Relaxed structures: Y3Pd2Sn3

Films of Y3Pd2Sn3 with (10-10) faces were cut to different thicknesses. Each has the bulk's composition, and bare surfaces. Indices refer to the conventional cell of the ordered crystal (P-62m). The in-plane lattice was held at the bulk's, and all atoms relaxed.

Y3Pd2Sn3 (P-62m), relaxed in PBEsol:
{"group": "P-62m", "cell": {"a": 7.552, "c": 3.681}, "sites": [["Pd", "2d", "1/3", "2/3", 0.5], ["Sn", "3g", 0, 0.7496, 0.5], ["Y", "3f", 0, 0.4005, 0]]}

The (10-10) surface of Y3Pd2Sn3 (P-62m), 6.5 Å film, relaxed in r2SCAN:
8
Lattice="3.7608 0 0 0 7.6096 0 0 0 18.2387" pbc="T T F"
Y 0 2.267 6.681
Sn 1.88 4.875 6.927
Pd 1.88 7.607 7.098
Sn 1.88 1.938 9.119
Y 0 6.612 9.119
Pd 1.88 7.607 11.141
Sn 1.88 4.875 11.312
Y 0 2.267 11.557

The (10-10) surface of Y3Pd2Sn3 (P-62m), 6.5 Å film, relaxed in PBEsol:
8
Lattice="3.6819 0 0 0 7.5517 0 0 0 18.2387" pbc="T T F"
Y 0 2.193 6.662
Sn 1.841 4.806 7.015
Pd 1.841 7.54 7.093
Sn 1.841 2.01 9.119
Y 0 6.671 9.119
Pd 1.841 7.54 11.146
Sn 1.841 4.806 11.224
Y 0 2.193 11.577

The (10-10) surface of Y3Pd2Sn3 (P-62m), 13.1 Å film, relaxed in r2SCAN:
16
Lattice="3.7608 0 0 0 7.6096 0 0 0 24.7776" pbc="T T F"
Y 0 2.288 6.729
Pd 1.88 0.014 7.008
Sn 1.88 4.861 7.083
Y 0 6.778 9.035
Sn 1.88 1.886 9.158
Sn 1.88 4.748 10.766
Pd 1.88 7.591 11.257
Y 0 2.271 11.747
Y 0 6.076 13.031
Pd 1.88 3.786 13.521
Sn 1.88 0.943 14.011
Sn 1.88 5.691 15.619
Y 0 2.973 15.743
Sn 1.88 1.056 17.695
Pd 1.88 3.819 17.769
Y 0 6.093 18.048

The (10-10) surface of Y3Pd2Sn3 (P-62m), 13.1 Å film, relaxed in PBEsol:
16
Lattice="3.6819 0 0 0 7.5517 0 0 0 24.7776" pbc="T T F"
Y 0 2.169 6.695
Pd 1.841 7.524 7.037
Sn 1.841 4.757 7.231
Y 0 6.806 9.084
Sn 1.841 1.944 9.167
Sn 1.841 4.721 10.738
Pd 1.841 0.018 11.273
Y 0 2.268 11.778
Y 0 6.044 12.999
Pd 1.841 3.794 13.505
Sn 1.841 0.945 14.039
Sn 1.841 5.719 15.611
Y 0 3.03 15.694
Sn 1.841 0.981 17.546
Pd 1.841 3.748 17.741
Y 0 5.945 18.082

The (10-10) surface of Y3Pd2Sn3 (P-62m), 19.6 Å film, relaxed in r2SCAN:
24
Lattice="3.7608 0 0 0 7.6096 0 0 0 31.3164" pbc="T T F"
Y 0 2.298 6.726
Pd 1.88 0.025 7.004
Sn 1.88 4.882 7.041
Y 0 6.771 9.028
Sn 1.88 1.89 9.155
Sn 1.88 4.759 10.771
Pd 1.88 7.595 11.249
Y 0 2.262 11.746
Y 0 6.086 13.043
Pd 1.88 3.791 13.472
Sn 1.88 0.938 14.029
Y 0 3.036 15.658
Sn 1.88 5.684 15.658
Sn 1.88 0.938 17.287
Pd 1.88 3.791 17.844
Y 0 6.086 18.274
Y 0 2.262 19.57
Pd 1.88 7.595 20.067
Sn 1.88 4.759 20.545
Sn 1.88 1.89 22.161
Y 0 6.771 22.289
Pd 1.88 0.025 24.313
Sn 1.88 4.882 24.276
Y 0 2.298 24.591

The (10-10) surface of Y3Pd2Sn3 (P-62m), 19.6 Å film, relaxed in PBEsol:
24
Lattice="3.6819 0 0 0 7.5517 0 0 0 31.3164" pbc="T T F"
Y 0 2.162 6.705
Pd 1.841 7.519 7.052
Sn 1.841 4.757 7.228
Y 0 6.798 9.098
Sn 1.841 1.939 9.177
Sn 1.841 4.723 10.759
Pd 1.841 0.012 11.287
Y 0 2.263 11.781
Y 0 6.043 13.033
Pd 1.841 3.787 13.487
Sn 1.841 0.942 14.05
Y 0 3.047 15.658
Sn 1.841 5.686 15.658
Sn 1.841 0.942 17.266
Pd 1.841 3.787 17.83
Y 0 6.043 18.283
Y 0 2.263 19.535
Pd 1.841 0.012 20.029
Sn 1.841 4.723 20.558
Sn 1.841 1.939 22.14
Y 0 6.798 22.218
Sn 1.841 4.757 24.089
Pd 1.841 7.519 24.265
Y 0 2.162 24.612
